Relaxed structures: Mg2HgZn3Te6

In Mg2HgZn3Te6, every Te atom was replaced by O, S or Se. Each began in the structure of Mg2HgZn3Te6, and the atoms and the lattice relaxed within its symmetry.

Mg2HgZn3Te6 (P3m1), relaxed in r2SCAN:
{"group": "P3m1", "cell": {"a": 4.455, "c": 21.926}, "sites": [["Hg", "1a", 0, 0, 0.5802], ["Mg", "1a", 0, 0, 0.0862], ["Mg", "1b", "1/3", "2/3", 0.7538], ["Te", "1a", 0, 0, 0.2141], ["Te", "1a", 0, 0, 0.7089], ["Te", "1b", "1/3", "2/3", 0.3728], ["Te", "1b", "1/3", "2/3", 0.8818], ["Te", "1c", "2/3", "1/3", 0.0407], ["Te", "1c", "2/3", "1/3", 0.5303], ["Zn", "1b", "1/3", "2/3", 0.252], ["Zn", "1c", "2/3", "1/3", 0.4097], ["Zn", "1c", "2/3", "1/3", 0.9197]]}

Mg2HgZn3Te6 (P3m1), relaxed in HSEsol:
{"group": "P3m1", "cell": {"a": 4.416, "c": 21.734}, "sites": [["Hg", "1a", 0, 0, 0.5797], ["Mg", "1a", 0, 0, 0.0865], ["Mg", "1b", "1/3", "2/3", 0.7533], ["Te", "1a", 0, 0, 0.2146], ["Te", "1a", 0, 0, 0.7077], ["Te", "1b", "1/3", "2/3", 0.3735], ["Te", "1b", "1/3", "2/3", 0.8815], ["Te", "1c", "2/3", "1/3", 0.0404], ["Te", "1c", "2/3", "1/3", 0.5311], ["Zn", "1b", "1/3", "2/3", 0.2523], ["Zn", "1c", "2/3", "1/3", 0.4102], ["Zn", "1c", "2/3", "1/3", 0.9192]]}

Mg2HgZn3O6 (P3m1), relaxed in PBEsol:
{"group": "P3m1", "cell": {"a": 3.26, "c": 16.371}, "sites": [["Hg", "1a", 0, 0, 0.5933], ["Mg", "1a", 0, 0, 0.0821], ["Mg", "1b", "1/3", "2/3", 0.7636], ["O", "1a", 0, 0, 0.2025], ["O", "1a", 0, 0, 0.729], ["O", "1b", "1/3", "2/3", 0.3624], ["O", "1b", "1/3", "2/3", 0.8842], ["O", "1c", "2/3", "1/3", 0.0444], ["O", "1c", "2/3", "1/3", 0.5193], ["Zn", "1b", "1/3", "2/3", 0.2428], ["Zn", "1c", "2/3", "1/3", 0.4016], ["Zn", "1c", "2/3", "1/3", 0.9249]]}

Mg2HgZn3O6 (P3m1), relaxed in r2SCAN+rVV10:
{"group": "P3m1", "cell": {"a": 3.247, "c": 16.373}, "sites": [["Hg", "1a", 0, 0, 0.5934], ["Mg", "1a", 0, 0, 0.0823], ["Mg", "1b", "1/3", "2/3", 0.7643], ["O", "1a", 0, 0, 0.2019], ["O", "1a", 0, 0, 0.7295], ["O", "1b", "1/3", "2/3", 0.3619], ["O", "1b", "1/3", "2/3", 0.884], ["O", "1c", "2/3", "1/3", 0.0446], ["O", "1c", "2/3", "1/3", 0.5188], ["Zn", "1b", "1/3", "2/3", 0.2427], ["Zn", "1c", "2/3", "1/3", 0.4014], ["Zn", "1c", "2/3", "1/3", 0.9251]]}

Mg2HgZn3O6 (P3m1), relaxed in HSEsol:
{"group": "P3m1", "cell": {"a": 3.239, "c": 16.252}, "sites": [["Hg", "1a", 0, 0, 0.5926], ["Mg", "1a", 0, 0, 0.0824], ["Mg", "1b", "1/3", "2/3", 0.7633], ["O", "1a", 0, 0, 0.2025], ["O", "1a", 0, 0, 0.7277], ["O", "1b", "1/3", "2/3", 0.3629], ["O", "1b", "1/3", "2/3", 0.8835], ["O", "1c", "2/3", "1/3", 0.0441], ["O", "1c", "2/3", "1/3", 0.5209], ["Zn", "1b", "1/3", "2/3", 0.2432], ["Zn", "1c", "2/3", "1/3", 0.4022], ["Zn", "1c", "2/3", "1/3", 0.9246]]}

Mg2HgZn3O6 (P3m1), relaxed in HSE06:
{"group": "P3m1", "cell": {"a": 3.271, "c": 16.395}, "sites": [["Hg", "1a", 0, 0, 0.5926], ["Mg", "1a", 0, 0, 0.0823], ["Mg", "1b", "1/3", "2/3", 0.7634], ["O", "1a", 0, 0, 0.202], ["O", "1a", 0, 0, 0.7281], ["O", "1b", "1/3", "2/3", 0.3629], ["O", "1b", "1/3", "2/3", 0.8832], ["O", "1c", "2/3", "1/3", 0.0443], ["O", "1c", "2/3", "1/3", 0.5213], ["Zn", "1b", "1/3", "2/3", 0.243], ["Zn", "1c", "2/3", "1/3", 0.4024], ["Zn", "1c", "2/3", "1/3", 0.9246]]}

Mg2HgZn3S6 (P3m1), relaxed in r2SCAN:
{"group": "P3m1", "cell": {"a": 3.929, "c": 19.378}, "sites": [["Hg", "1a", 0, 0, 0.5834], ["Mg", "1a", 0, 0, 0.0852], ["Mg", "1b", "1/3", "2/3", 0.7565], ["S", "1a", 0, 0, 0.2118], ["S", "1a", 0, 0, 0.7137], ["S", "1b", "1/3", "2/3", 0.3701], ["S", "1b", "1/3", "2/3", 0.8831], ["S", "1c", "2/3", "1/3", 0.0417], ["S", "1c", "2/3", "1/3", 0.5267], ["Zn", "1b", "1/3", "2/3", 0.2498], ["Zn", "1c", "2/3", "1/3", 0.4068], ["Zn", "1c", "2/3", "1/3", 0.9213]]}

Mg2HgZn3S6 (P3m1), relaxed in PBEsol:
{"group": "P3m1", "cell": {"a": 3.91, "c": 19.269}, "sites": [["Hg", "1a", 0, 0, 0.5826], ["Mg", "1a", 0, 0, 0.0857], ["Mg", "1b", "1/3", "2/3", 0.7561], ["S", "1a", 0, 0, 0.2128], ["S", "1a", 0, 0, 0.7124], ["S", "1b", "1/3", "2/3", 0.3707], ["S", "1b", "1/3", "2/3", 0.8833], ["S", "1c", "2/3", "1/3", 0.0413], ["S", "1c", "2/3", "1/3", 0.5269], ["Zn", "1b", "1/3", "2/3", 0.2503], ["Zn", "1c", "2/3", "1/3", 0.407], ["Zn", "1c", "2/3", "1/3", 0.921]]}

Mg2HgZn3S6 (P3m1), relaxed in r2SCAN+rVV10:
{"group": "P3m1", "cell": {"a": 3.913, "c": 19.316}, "sites": [["Hg", "1a", 0, 0, 0.5834], ["Mg", "1a", 0, 0, 0.0854], ["Mg", "1b", "1/3", "2/3", 0.7565], ["S", "1a", 0, 0, 0.2119], ["S", "1a", 0, 0, 0.7135], ["S", "1b", "1/3", "2/3", 0.3702], ["S", "1b", "1/3", "2/3", 0.8831], ["S", "1c", "2/3", "1/3", 0.0416], ["S", "1c", "2/3", "1/3", 0.5265], ["Zn", "1b", "1/3", "2/3", 0.2499], ["Zn", "1c", "2/3", "1/3", 0.4067], ["Zn", "1c", "2/3", "1/3", 0.9213]]}

Mg2HgZn3S6 (P3m1), relaxed in HSEsol:
{"group": "P3m1", "cell": {"a": 3.908, "c": 19.228}, "sites": [["Hg", "1a", 0, 0, 0.5826], ["Mg", "1a", 0, 0, 0.0853], ["Mg", "1b", "1/3", "2/3", 0.7558], ["S", "1a", 0, 0, 0.2122], ["S", "1a", 0, 0, 0.7125], ["S", "1b", "1/3", "2/3", 0.3709], ["S", "1b", "1/3", "2/3", 0.8827], ["S", "1c", "2/3", "1/3", 0.0415], ["S", "1c", "2/3", "1/3", 0.528], ["Zn", "1b", "1/3", "2/3", 0.2501], ["Zn", "1c", "2/3", "1/3", 0.4076], ["Zn", "1c", "2/3", "1/3", 0.9208]]}

Mg2HgZn3S6 (P3m1), relaxed in HSE06:
{"group": "P3m1", "cell": {"a": 3.947, "c": 19.403}, "sites": [["Hg", "1a", 0, 0, 0.5831], ["Mg", "1a", 0, 0, 0.0848], ["Mg", "1b", "1/3", "2/3", 0.7559], ["S", "1a", 0, 0, 0.2113], ["S", "1a", 0, 0, 0.7134], ["S", "1b", "1/3", "2/3", 0.3706], ["S", "1b", "1/3", "2/3", 0.8824], ["S", "1c", "2/3", "1/3", 0.0418], ["S", "1c", "2/3", "1/3", 0.5284], ["Zn", "1b", "1/3", "2/3", 0.2496], ["Zn", "1c", "2/3", "1/3", 0.4077], ["Zn", "1c", "2/3", "1/3", 0.9209]]}

Mg2HgZn3Se6 (P3m1), relaxed in r2SCAN:
{"group": "P3m1", "cell": {"a": 4.127, "c": 20.32}, "sites": [["Hg", "1a", 0, 0, 0.5826], ["Mg", "1a", 0, 0, 0.0852], ["Mg", "1b", "1/3", "2/3", 0.7556], ["Se", "1a", 0, 0, 0.2122], ["Se", "1a", 0, 0, 0.7126], ["Se", "1b", "1/3", "2/3", 0.3709], ["Se", "1b", "1/3", "2/3", 0.8827], ["Se", "1c", "2/3", "1/3", 0.0415], ["Se", "1c", "2/3", "1/3", 0.528], ["Zn", "1b", "1/3", "2/3", 0.2502], ["Zn", "1c", "2/3", "1/3", 0.4076], ["Zn", "1c", "2/3", "1/3", 0.9208]]}

Mg2HgZn3Se6 (P3m1), relaxed in PBEsol:
{"group": "P3m1", "cell": {"a": 4.108, "c": 20.223}, "sites": [["Hg", "1a", 0, 0, 0.5818], ["Mg", "1a", 0, 0, 0.0857], ["Mg", "1b", "1/3", "2/3", 0.7553], ["Se", "1a", 0, 0, 0.2132], ["Se", "1a", 0, 0, 0.7114], ["Se", "1b", "1/3", "2/3", 0.3715], ["Se", "1b", "1/3", "2/3", 0.8829], ["Se", "1c", "2/3", "1/3", 0.0411], ["Se", "1c", "2/3", "1/3", 0.5281], ["Zn", "1b", "1/3", "2/3", 0.2507], ["Zn", "1c", "2/3", "1/3", 0.4077], ["Zn", "1c", "2/3", "1/3", 0.9205]]}

Mg2HgZn3Se6 (P3m1), relaxed in r2SCAN+rVV10:
{"group": "P3m1", "cell": {"a": 4.108, "c": 20.241}, "sites": [["Hg", "1a", 0, 0, 0.5826], ["Mg", "1a", 0, 0, 0.0854], ["Mg", "1b", "1/3", "2/3", 0.7556], ["Se", "1a", 0, 0, 0.2124], ["Se", "1a", 0, 0, 0.7124], ["Se", "1b", "1/3", "2/3", 0.371], ["Se", "1b", "1/3", "2/3", 0.8827], ["Se", "1c", "2/3", "1/3", 0.0415], ["Se", "1c", "2/3", "1/3", 0.5278], ["Zn", "1b", "1/3", "2/3", 0.2503], ["Zn", "1c", "2/3", "1/3", 0.4075], ["Zn", "1c", "2/3", "1/3", 0.9208]]}

Mg2HgZn3Se6 (P3m1), relaxed in HSEsol:
{"group": "P3m1", "cell": {"a": 4.101, "c": 20.158}, "sites": [["Hg", "1a", 0, 0, 0.5818], ["Mg", "1a", 0, 0, 0.0855], ["Mg", "1b", "1/3", "2/3", 0.7549], ["Se", "1a", 0, 0, 0.2128], ["Se", "1a", 0, 0, 0.7113], ["Se", "1b", "1/3", "2/3", 0.3717], ["Se", "1b", "1/3", "2/3", 0.8823], ["Se", "1c", "2/3", "1/3", 0.0413], ["Se", "1c", "2/3", "1/3", 0.5291], ["Zn", "1b", "1/3", "2/3", 0.2507], ["Zn", "1c", "2/3", "1/3", 0.4083], ["Zn", "1c", "2/3", "1/3", 0.9203]]}

Mg2HgZn3Se6 (P3m1), relaxed in HSE06:
{"group": "P3m1", "cell": {"a": 4.145, "c": 20.357}, "sites": [["Hg", "1a", 0, 0, 0.5823], ["Mg", "1a", 0, 0, 0.085], ["Mg", "1b", "1/3", "2/3", 0.755], ["Se", "1a", 0, 0, 0.2119], ["Se", "1a", 0, 0, 0.7122], ["Se", "1b", "1/3", "2/3", 0.3714], ["Se", "1b", "1/3", "2/3", 0.882], ["Se", "1c", "2/3", "1/3", 0.0416], ["Se", "1c", "2/3", "1/3", 0.5296], ["Zn", "1b", "1/3", "2/3", 0.2501], ["Zn", "1c", "2/3", "1/3", 0.4085], ["Zn", "1c", "2/3", "1/3", 0.9204]]}
